Relaxed structures: Al5P2As3

Films of Al5P2As3 with (11-20) faces were cut to different thicknesses. Each has the bulk's composition, and bare surfaces. Indices refer to the conventional cell of the ordered crystal (R3m). On the cubic axes of the simpler crystal in which P and As aren't told apart, (11-20) is of the type {110}. The in-plane lattice was held at the bulk's, and all atoms relaxed.

Al5P2As3 (R3m), relaxed in r2SCAN (VASP):
{"group": "R3m", "cell": {"a": 3.956, "c": 48.45}, "sites": [["Al", "3a", 0, 0, 0.2022], ["Al", "3a", 0, 0, 0.3993], ["Al", "3a", 0, 0, 0.6], ["Al", "3a", 0, 0, 0.8007], ["Al", "3a", 0, 0, 0.9978], ["As", "3a", 0, 0, 0.0485], ["As", "3a", 0, 0, 0.4499], ["As", "3a", 0, 0, 0.8514], ["P", "3a", 0, 0, 0.2512], ["P", "3a", 0, 0, 0.649]]}

The (11-20) surface of Al5P2As3 (R3m), 4.0 Å film, relaxed in r2SCAN (VASP):
20
Lattice="16.3106 0.0001 0 -0.9593 6.7837 0 0 0 14.9785" pbc="T T F"
As 8.488 2.612 6.238
As 1.758 3.828 6.238
As 4.644 6.616 6.229
P 15.185 1.129 6.424
P 11.363 5.294 6.424
Al 6.392 1.899 7.225
Al -0.346 3.158 7.228
Al 2.548 5.901 7.213
Al 13.112 0.521 7.26
Al 9.294 4.657 7.255
Al 9.774 1.265 7.724
Al 12.633 3.913 7.718
Al 3.027 2.509 7.765
Al 5.913 5.291 7.754
Al -0.826 6.55 7.75
P 11.842 1.903 8.554
P 14.705 4.52 8.554
As 2.238 0.436 8.74
As 5.124 3.224 8.749
As 8.009 6.004 8.741

The (11-20) surface of Al5P2As3 (R3m), 4.0 Å film, relaxed in PBEsol (VASP):
20
Lattice="16.3162 0 0 -0.9597 6.7863 0 0 0 14.9785" pbc="T T F"
As 8.481 2.627 6.215
As 1.753 3.834 6.211
As 4.636 6.631 6.205
P 15.187 1.129 6.399
P 11.362 5.3 6.4
Al -0.339 3.149 7.25
Al 2.557 5.891 7.243
Al 13.122 0.515 7.28
Al 6.402 1.894 7.255
Al 9.303 4.657 7.28
Al 9.782 1.264 7.698
Al 3.037 2.498 7.735
Al 12.642 3.909 7.699
Al 5.922 5.287 7.723
Al -0.819 6.542 7.729
P 11.842 1.907 8.578
P 14.707 4.522 8.58
As 2.233 0.441 8.767
As 5.116 3.237 8.773
As 8.002 6.02 8.764

The (11-20) surface of Al5P2As3 (R3m), 5.9 Å film, relaxed in r2SCAN (VASP):
30
Lattice="16.3106 0.0001 0 -0.9593 6.7837 0 0 0 16.9571" pbc="T T F"
As 8.704 2.38 6.249
As 1.868 3.687 6.248
As 4.809 6.427 6.243
P 15.288 1.026 6.398
P 11.551 5.126 6.399
Al 6.41 1.892 6.84
Al 2.518 5.936 6.837
Al 13.092 0.527 6.919
Al -0.41 3.209 6.901
Al 9.341 4.623 6.86
Al 16.078 0.129 8.479
As 2.224 0.457 8.479
Al 9.513 1.568 8.479
P 11.892 1.85 8.479
Al 2.674 2.885 8.479
As 5.141 3.196 8.479
Al 12.347 4.224 8.479
P 14.724 4.529 8.479
Al 5.596 5.626 8.479
As 8.057 5.932 8.479
Al 13.092 0.527 10.038
Al 6.41 1.892 10.117
Al -0.41 3.209 10.056
Al 9.341 4.623 10.097
Al 2.518 5.936 10.12
P 15.288 1.026 10.559
P 11.551 5.126 10.558
As 8.704 2.38 10.708
As 1.868 3.687 10.709
As 4.809 6.427 10.714

The (11-20) surface of Al5P2As3 (R3m), 5.9 Å film, relaxed in PBEsol (VASP):
30
Lattice="16.3162 0 0 -0.9597 6.7863 0 0 0 16.9571" pbc="T T F"
As 8.72 2.372 6.231
As 1.875 3.677 6.228
As 4.82 6.419 6.223
P 15.3 1.016 6.376
P 11.567 5.118 6.379
Al 13.101 0.522 6.938
Al 6.42 1.887 6.861
Al -0.407 3.204 6.919
Al 9.352 4.621 6.882
Al 2.523 5.932 6.856
Al 16.06 0.142 8.479
As 2.208 0.469 8.479
Al 9.506 1.592 8.479
P 11.889 1.864 8.479
Al 2.653 2.906 8.479
As 5.129 3.211 8.479
Al 12.337 4.24 8.479
P 14.717 4.541 8.479
Al 5.579 5.649 8.479
As 8.049 5.95 8.479
Al 13.101 0.522 10.019
Al -0.407 3.204 10.038
Al 6.42 1.887 10.097
Al 9.352 4.621 10.075
Al 2.523 5.932 10.101
P 15.3 1.016 10.581
P 11.567 5.118 10.578
As 8.72 2.372 10.726
As 1.875 3.677 10.729
As 4.82 6.419 10.734

The (11-20) surface of Al5P2As3 (R3m), 7.9 Å film, relaxed in r2SCAN (VASP):
40
Lattice="16.3106 0.0001 0 -0.9593 6.7837 0 0 0 18.9356" pbc="T T F"
As 8.717 2.379 6.209
As 1.855 3.688 6.211
As 4.811 6.423 6.202
P 15.292 1.022 6.42
P 11.555 5.127 6.415
Al 6.465 1.839 6.922
Al 2.563 5.883 6.926
Al 13.133 0.491 7.047
Al -0.367 3.17 7.022
Al 9.375 4.576 6.959
Al 9.571 1.503 8.343
Al 2.751 2.81 8.323
Al 5.66 5.552 8.336
Al 16.143 0.066 8.392
Al 12.387 4.17 8.398
As 2.273 0.407 8.526
P 11.927 1.815 8.538
As 5.189 3.146 8.505
P 14.75 4.488 8.539
As 8.095 5.891 8.522
P 15.23 1.097 10.396
As 8.575 2.499 10.414
As 1.794 3.799 10.409
P 11.447 5.207 10.397
As 4.709 6.538 10.43
Al 12.867 0.778 10.537
Al 15.664 3.457 10.543
Al 6.14 2.16 10.6
Al 9.091 4.895 10.593
Al 2.271 6.202 10.613
Al 12.654 3.882 11.889
Al -0.847 6.562 11.913
Al 9.855 1.184 11.976
Al 3.043 2.491 12.009
Al 5.986 5.231 12.014
P 12.035 1.735 12.521
P 14.813 4.414 12.515
As 2.334 0.296 12.725
As 5.291 3.032 12.733
As 8.238 5.771 12.727

The (11-20) surface of Al5P2As3 (R3m), 7.9 Å film, relaxed in PBEsol (VASP):
40
Lattice="16.3162 0 0 -0.9597 6.7863 0 0 0 18.9356" pbc="T T F"
As 8.731 2.377 6.182
As 1.855 3.682 6.183
As 4.818 6.42 6.177
P 15.303 1.015 6.399
P 11.568 5.124 6.394
Al 6.484 1.827 6.957
Al 9.391 4.567 6.997
Al 2.575 5.87 6.961
Al 13.148 0.48 7.085
Al -0.357 3.157 7.06
Al 9.569 1.517 8.332
Al 2.741 2.819 8.309
Al 5.651 5.565 8.326
Al 16.137 0.071 8.389
Al 12.384 4.181 8.394
As 2.264 0.413 8.541
As 5.181 3.155 8.516
As 8.09 5.906 8.537
P 11.925 1.827 8.552
P 14.746 4.497 8.551
P 15.226 1.104 10.384
As 8.57 2.512 10.398
As 1.784 3.806 10.394
P 11.445 5.22 10.384
As 4.701 6.548 10.419
Al 12.864 0.788 10.541
Al 15.657 3.464 10.547
Al 6.131 2.172 10.609
Al 9.089 4.91 10.604
Al 2.261 6.212 10.627
Al 9.87 1.174 11.939
Al 12.668 3.873 11.851
Al -0.836 6.55 11.876
Al 3.055 2.477 11.974
Al 6.005 5.22 11.978
P 12.047 1.731 12.541
P 14.823 4.408 12.537
As 2.335 0.289 12.753
As 5.298 3.027 12.759
As 8.251 5.77 12.753
